Relaxed structures: GaB2P3

In GaB2P3, one P atom in 12 (site 2 of 6) was replaced by S, As or Sn. All runs used one cell of 24 atoms, in which the atoms and the lattice relaxed.

GaB2P3 (Cm), relaxed in r2SCAN+D3(BJ):
{"group": "Cm", "cell": {"a": 17.751, "b": 3.373, "c": 5.682, "beta": 90.14}, "sites": [["B", "2a", 0.0525, 0.5, 0.9963], ["B", "2a", 0.2226, 0, 0.9943], ["B", "2a", 0.3921, 0.5, 0.0027], ["B", "2a", 0.4447, 0, 0.5099], ["Ga", "2a", 0.1071, 0, 0.4897], ["Ga", "2a", 0.2828, 0.5, 0.4918], ["P", "2a", 0.0433, 0.5, 0.6478], ["P", "2a", 0.1106, 0, 0.091], ["P", "2a", 0.2209, 0, 0.654], ["P", "2a", 0.2793, 0.5, 0.0929], ["P", "2a", 0.3995, 0.5, 0.6418], ["P", "2a", 0.4449, 0, 0.1378]]}

GaB2P3 (Cm), relaxed in HSEsol:
{"group": "Cm", "cell": {"a": 17.709, "b": 3.362, "c": 5.668, "beta": 90.12}, "sites": [["B", "2a", 0.0524, 0.5, 0.9968], ["B", "2a", 0.2226, 0, 0.9949], ["B", "2a", 0.3923, 0.5, 0.0029], ["B", "2a", 0.4446, 0, 0.5094], ["Ga", "2a", 0.1071, 0, 0.4895], ["Ga", "2a", 0.283, 0.5, 0.4916], ["P", "2a", 0.0431, 0.5, 0.6483], ["P", "2a", 0.1106, 0, 0.0899], ["P", "2a", 0.2209, 0, 0.6547], ["P", "2a", 0.2793, 0.5, 0.0918], ["P", "2a", 0.3998, 0.5, 0.6421], ["P", "2a", 0.4449, 0, 0.138]]}

S substituting for P (site 2 of 6) in GaB2P3 (Cm), 1 in 12, relaxed in r2SCAN:
24
Lattice="-0.0098 -3.4215 5.6815 0.0253 -3.4272 -5.6849 8.8863 1.6919 -0.0266" pbc="T T T"
Ga 1.905 -3.417 -2.908
Ga 5.016 -1.723 -2.901
B 7.954 -3.564 -2.849
P 0.791 -5.14 -2.011
P 3.952 -3.44 -1.977
P 0.771 -1.712 -2.005
S 7.128 -1.738 -2.047
B 6.998 -5.155 0.003
B 0.931 -5.137 -0.026
B 3.967 -3.437 -0.038
B 0.924 -1.714 -0.022
B 6.949 -1.731 0.042
B 3.961 -0.007 -0.035
P 4.991 -5.146 0.505
P 1.965 -3.426 0.502
P 4.957 -1.721 0.505
P 1.952 0.002 0.505
P 7.916 -3.426 0.751
P 7.909 -0.035 0.754
Ga 1.898 -3.428 2.777
B 7.926 -3.33 2.838
Ga 5.018 -1.717 2.781
P 7.097 -1.731 3.628
P 3.944 -3.43 3.708

S substituting for P (site 2 of 6) in GaB2P3 (Cm), 1 in 12, relaxed in PBEsol:
24
Lattice="-0.0052 -3.3971 5.6542 0.0212 -3.4032 -5.6578 8.8493 1.6792 -0.0197" pbc="T T T"
Ga 1.903 -3.39 -2.897
Ga 4.99 -1.711 -2.892
B 7.904 -3.512 -2.824
P 0.776 -5.096 -1.991
P 3.937 -3.422 -1.957
P 0.758 -1.701 -1.985
S 7.107 -1.725 -2.04
B 0.928 -5.102 -0.017
B 6.975 -5.12 0.008
B 3.952 -3.414 -0.025
B 0.921 -1.701 -0.013
B 6.929 -1.72 0.04
B 3.944 -0.007 -0.023
P 4.974 -5.11 0.493
P 1.958 -3.402 0.491
P 4.941 -1.71 0.49
P 1.948 0.001 0.494
P 7.885 -3.41 0.754
P 7.877 -0.03 0.756
Ga 1.884 -3.4 2.759
B 7.882 -3.338 2.837
Ga 5.011 -1.709 2.763
P 7.08 -1.721 3.624
P 3.921 -3.404 3.699

S substituting for P (site 2 of 6) in GaB2P3 (Cm), 1 in 12, relaxed in r2SCAN+D3(BJ):
24
Lattice="-0.0078 -3.4025 5.6572 0.0255 -3.4124 -5.6631 8.8469 1.6806 -0.0245" pbc="T T T"
Ga 1.901 -3.398 -2.898
Ga 4.996 -1.715 -2.892
B 7.92 -3.55 -2.842
P 0.788 -5.112 -2.004
P 3.937 -3.425 -1.968
P 0.767 -1.703 -1.996
S 7.1 -1.727 -2.041
B 0.929 -5.112 -0.025
B 6.969 -5.133 0.002
B 3.951 -3.422 -0.035
B 0.922 -1.706 -0.021
B 6.92 -1.723 0.042
B 3.943 -0.008 -0.031
P 4.971 -5.122 0.5
P 1.958 -3.41 0.498
P 4.936 -1.714 0.501
P 1.944 0.001 0.503
P 7.882 -3.415 0.748
P 7.875 -0.037 0.752
Ga 1.89 -3.407 2.763
B 7.885 -3.329 2.83
Ga 4.998 -1.709 2.767
P 7.068 -1.726 3.615
P 3.926 -3.414 3.694

As substituting for P (site 2 of 6) in GaB2P3 (Cm), 1 in 12, relaxed in r2SCAN:
24
Lattice="-0.0096 -3.4067 5.725 0.0096 -3.4068 -5.725 8.9411 1.7033 -0.015" pbc="T T T"
Ga 1.903 -3.413 -2.923
Ga 4.99 -1.707 -2.942
B 7.986 -3.456 -2.837
As 7.132 -1.704 -2.063
P 0.786 -5.12 -2.021
P 3.936 -3.416 -1.99
P 0.796 -1.693 -2.024
B 0.94 -5.108 -0.029
B 7.016 -5.11 0.009
B 3.979 -3.404 -0.048
B 0.941 -1.705 -0.03
B 3.98 -0.003 -0.044
B 7.006 -1.703 0.068
P 4.986 -5.11 0.51
P 1.979 -3.406 0.517
P 4.987 -1.704 0.54
P 1.973 -0.001 0.52
P 7.961 -3.397 0.783
P 7.961 -0.01 0.782
Ga 1.924 -3.4 2.802
Ga 5.053 -1.7 2.821
B 7.98 -3.357 2.888
P 3.947 -3.398 3.739
P 7.148 -1.703 3.655

As substituting for P (site 2 of 6) in GaB2P3 (Cm), 1 in 12, relaxed in PBEsol:
24
Lattice="-0.0085 -3.3883 5.7036 0.0085 -3.388 -5.7034 8.9002 1.6941 -0.0134" pbc="T T T"
Ga 1.891 -3.397 -2.919
Ga 4.968 -1.698 -2.936
B 7.944 -3.438 -2.831
P 0.773 -5.094 -2.005
P 3.914 -3.398 -1.975
P 0.785 -1.684 -2.01
As 7.104 -1.694 -2.049
B 0.934 -5.08 -0.023
B 6.988 -5.082 0.012
B 3.961 -3.385 -0.039
B 0.935 -1.696 -0.026
B 3.962 -0.003 -0.036
B 6.976 -1.694 0.073
P 4.967 -5.082 0.499
P 1.971 -3.387 0.506
P 4.966 -1.694 0.53
P 1.965 -0.001 0.507
P 7.925 -3.379 0.785
P 7.925 -0.009 0.784
Ga 1.916 -3.381 2.785
Ga 5.037 -1.689 2.807
B 7.939 -3.338 2.872
P 7.124 -1.693 3.648
P 3.929 -3.378 3.733

As substituting for P (site 2 of 6) in GaB2P3 (Cm), 1 in 12, relaxed in r2SCAN+D3(BJ):
24
Lattice="-0.0092 -3.391 5.7035 0.0091 -3.3908 -5.7033 8.9015 1.6955 -0.0144" pbc="T T T"
Ga 1.895 -3.398 -2.915
Ga 4.968 -1.699 -2.933
B 7.948 -3.44 -2.828
As 7.1 -1.696 -2.053
P 0.781 -5.097 -2.012
P 3.918 -3.4 -1.981
P 0.792 -1.685 -2.016
B 0.936 -5.084 -0.027
B 6.986 -5.086 0.01
B 3.962 -3.388 -0.045
B 0.937 -1.697 -0.029
B 3.962 -0.003 -0.041
B 6.975 -1.695 0.068
P 4.965 -5.086 0.508
P 1.97 -3.39 0.515
P 4.965 -1.696 0.538
P 1.965 -0.001 0.516
P 7.926 -3.382 0.781
P 7.926 -0.009 0.78
Ga 1.916 -3.384 2.789
Ga 5.032 -1.692 2.808
B 7.943 -3.342 2.876
P 7.117 -1.695 3.643
P 3.93 -3.382 3.727

As substituting for P (site 2 of 6) in GaB2P3 (Cm), 1 in 12, relaxed in HSEsol:
24
Lattice="-0.0088 -3.3804 5.6888 0.0087 -3.38 -5.6886 8.8791 1.6902 -0.0137" pbc="T T T"
Ga 1.888 -3.387 -2.909
Ga 4.958 -1.694 -2.925
B 7.925 -3.428 -2.822
P 0.775 -5.081 -2.003
P 3.907 -3.389 -1.972
P 0.786 -1.68 -2.008
As 7.087 -1.691 -2.046
B 0.932 -5.068 -0.024
B 6.971 -5.07 0.012
B 3.951 -3.377 -0.04
B 0.933 -1.692 -0.026
B 3.952 -0.003 -0.037
B 6.959 -1.69 0.068
P 4.953 -5.07 0.501
P 1.965 -3.379 0.508
P 4.953 -1.69 0.531
P 1.96 -0.001 0.509
P 7.906 -3.371 0.781
P 7.906 -0.008 0.779
Ga 1.911 -3.373 2.781
Ga 5.022 -1.686 2.801
B 7.92 -3.333 2.867
P 7.103 -1.69 3.636
P 3.92 -3.371 3.722

Sn substituting for P (site 2 of 6) in GaB2P3 (Cm), 1 in 12, relaxed in r2SCAN:
24
Lattice="-0.0182 -3.4158 5.7923 -0.0046 -3.4244 -5.7974 8.9457 1.7397 -0.0096" pbc="T T T"
Ga 4.895 -1.727 -3.056
Ga 1.885 -3.426 -2.978
P 0.742 -5.128 -2.037
P 3.902 -3.42 -2.005
P 0.799 -1.669 -2.048
Sn 7.141 -1.68 -2.035
B 3.96 -3.392 -0.059
B 3.976 -0.001 -0.053
B 0.904 -5.117 -0.034
B 7.008 -5.107 0.017
B 0.921 -1.711 -0.038
B 6.992 -1.686 0.192
P 4.949 -5.114 0.478
P 1.963 -3.408 0.518
P 1.961 0.004 0.518
P 4.97 -1.696 0.585
P 7.954 -3.36 0.825
P 7.962 -0.009 0.821
Ga 1.956 -3.387 2.826
B 8.024 -3.261 2.865
Ga 5.05 -1.686 2.87
B 8.014 -0.129 2.857
P 7.172 -1.686 3.689
P 3.965 -3.401 3.797

Sn substituting for P (site 2 of 6) in GaB2P3 (Cm), 1 in 12, relaxed in PBEsol:
24
Lattice="-0.0179 -3.3955 5.7741 -0.0057 -3.4031 -5.7786 8.8977 1.7304 -0.0087" pbc="T T T"
Ga 4.872 -1.726 -3.057
Ga 1.872 -3.402 -2.977
P 0.728 -5.093 -2.022
P 3.876 -3.404 -1.987
P 0.79 -1.653 -2.034
Sn 7.109 -1.668 -2.018
B 0.897 -5.085 -0.03
B 6.972 -5.074 0.015
B 3.937 -3.37 -0.048
B 0.913 -1.7 -0.035
B 3.953 -0.001 -0.045
B 6.95 -1.675 0.203
P 4.926 -5.083 0.463
P 1.951 -3.387 0.508
P 1.95 0.005 0.505
P 4.942 -1.685 0.579
P 7.908 -3.342 0.824
P 7.917 -0.005 0.82
Ga 1.951 -3.36 2.812
B 7.966 -0.127 2.843
B 7.978 -3.24 2.85
Ga 5.029 -1.677 2.86
P 7.141 -1.675 3.684
P 3.951 -3.387 3.795

Sn substituting for P (site 2 of 6) in GaB2P3 (Cm), 1 in 12, relaxed in r2SCAN+D3(BJ):
24
Lattice="-0.0181 -3.4003 5.771 -0.0056 -3.409 -5.7762 8.9034 1.7332 -0.0088" pbc="T T T"
Ga 1.875 -3.407 -2.97
Ga 4.869 -1.723 -3.048
P 0.736 -5.101 -2.028
P 3.882 -3.408 -1.995
P 0.796 -1.659 -2.039
Sn 7.106 -1.671 -2.025
B 3.941 -3.377 -0.055
B 3.957 -0.001 -0.05
B 0.9 -5.093 -0.032
B 6.975 -5.083 0.016
B 0.917 -1.703 -0.037
B 6.957 -1.678 0.194
P 4.926 -5.091 0.475
P 1.954 -3.392 0.516
P 1.952 0.005 0.515
P 4.946 -1.688 0.583
P 7.915 -3.345 0.822
P 7.924 -0.007 0.818
Ga 1.947 -3.367 2.814
B 7.974 -0.127 2.845
B 7.985 -3.246 2.853
Ga 5.027 -1.68 2.858
P 7.138 -1.677 3.676
P 3.948 -3.388 3.785
